Relaxed structures: SmOF

Films of SmOF with (100) faces were cut to different thicknesses. Each has the bulk's composition, and bare surfaces. The in-plane lattice was held at the bulk's, and all atoms relaxed.

SmOF (Pnma), spin-polarized, relaxed in PBEsol:
{"group": "Pnma", "cell": {"a": 6.141, "b": 3.703, "c": 6.829}, "sites": [["F", "4c", 0.0268, 0.75, 0.6649], ["O", "4c", 0.1472, 0.75, 0.0765], ["Sm", "4c", 0.2209, 0.25, 0.8953]]}

The (100) surface of SmOF (Pnma), 6.1 Å film, spin-polarized, relaxed in PBEsol:
12
Lattice="3.7033 0 0 0 6.8283 0 0 0 18.7829" pbc="T T F"
F 0.926 1.453 5.617
Sm 2.777 2.695 6.252
O 0.926 3.89 6.658
O 2.777 2.703 8.414
F 2.777 5.606 8.472
Sm 0.926 4.137 8.827
Sm 2.777 0.723 9.956
F 0.926 2.192 10.311
O 0.926 6.117 10.368
O 2.777 0.476 12.125
Sm 0.926 6.109 12.531
F 2.777 4.867 13.166
